Relaxed structures: Hf5CN4

One point defect at a time was put into Hf5CN4: N vacancy (site 1 of 2); Hf vacancy (site 3 of 3). The perfect cell has 30 atoms. Its lattice was held, and the atoms relaxed.

A neutral N vacancy (site 1 of 2) in Hf5CN4 (R-3m), 30-atom cell, relaxed in LDA (VASP):
29
Lattice="0 5.5049 0 4.7674 -2.7525 0 -1.5891 0.9175 -12.9252" pbc="T T T"
Hf 1.588 0.919 -12.923
Hf 3.177 3.67 -12.923
N 3.187 0.005 -11.637
N 1.58 2.758 -11.641
N 0 5.494 -11.637
Hf 0.004 1.837 -10.364
Hf 3.174 1.838 -10.364
Hf 1.59 4.583 -10.364
N 1.589 0.923 -9.098
N 0.006 3.667 -9.102
N 3.173 3.667 -9.098
Hf 3.18 0 -7.768
Hf 0.001 5.504 -7.768
Hf 1.589 2.752 -7.72
C 0.001 1.835 -6.455
C 3.179 1.835 -6.455
C 1.589 4.586 -6.455
Hf 3.245 -1.797 -5.181
Hf 1.59 0.841 -5.181
Hf -0.064 3.707 -5.18
N 3.179 0.001 -3.835
N 0 5.504 -3.835
Hf 3.229 1.806 -2.552
Hf 1.589 -0.857 -2.548
Hf -0.053 1.805 -2.548
N 3.179 -1.835 -1.285
N 1.589 0.917 -1.285
N -0.003 3.672 -1.285
Hf 1.589 2.752 -0.025

A neutral Hf vacancy (site 3 of 3) in Hf5CN4 (R-3m), 30-atom cell, relaxed in LDA (VASP):
{"group": "C2/m", "cell": {"a": 5.505, "b": 9.535, "c": 13.055, "beta": 98.08}, "sites": [["C", "2d", 0, 0.5, 0.5], ["C", "4h", 0, 0.1664, 0.5], ["Hf", "4g", 0, 0.3334, 0], ["Hf", "4i", 0.112, 0.5, 0.8056], ["Hf", "4i", 0.1991, 0, 0.6009], ["Hf", "8j", 0.0966, 0.1616, 0.8057], ["Hf", "8j", 0.2007, 0.3339, 0.6002], ["N", "4i", 0.0989, 0, 0.2971], ["N", "4i", 0.1888, 0.5, 0.1022], ["N", "8j", 0.0983, 0.3335, 0.2943], ["N", "8j", 0.2068, 0.1726, 0.1023]]}
